Computed properties of NbVMo2P4 (P-6m2)

NbVMo2P4 was modelled from WMoP2 (P-6m2; itself made from MoP by substitution) by replacing W by V, then making a 1 + 1 superlattice of V and Nb (0001) planes.

The geometry is from PBE (VASP, 500 eV cutoff) under symmetry constraints. Values from the machine-learned potential SevenNet-l3i5 follow a separate relaxation.

Computing times, on virtual CPUs of a shared server
Method | k-points | One run
PBE (VASP) | 13×13×3 | not given
r2SCAN (GPAW) | 13×13×3 | 4.1 min on 4 CPUs
SevenNet-l3i5 | n/a | under 1 s on 1 CPU
One run is the wall time to compute the 8-atom cell from scratch, at fixed geometry with those k-points, plus any analysis of its bands, orbitals and charges, which differs between methods.

The density of states is a broadened average over interpolated bands, and can be 20% or more from the value at the Fermi level itself. The formation energy's elemental references include orthorhombic P.

The crystal is hexagonal, P-6m2 (No. 187), with a = 3.238 Å, c = 12.866 Å. Its sites are P 2i (2/3, 1/3, 0.1323), 2i (2/3, 1/3, 0.3822); Mo 2g (0, 0, 0.2563); Nb 1a (0, 0, 0); V 1b (0, 0, 1/2).

Formation energy (eV/atom): PBE gives −0.796, SevenNet-l3i5 gives −0.823
Volume per atom (Å³): PBE gives 14.61, SevenNet-l3i5 gives 14.72
Bulk modulus (GPa): SevenNet-l3i5 gives 186
Density of states within 0.4 eV of E_F (states/eV per atom): PBE gives 0.49

It has no band gap in PBE, and the states at the Fermi level are mainly Mo d and V d.

At 0 K, SevenNet-l3i5 finds no imaginary vibration in a supercell of 32 atoms.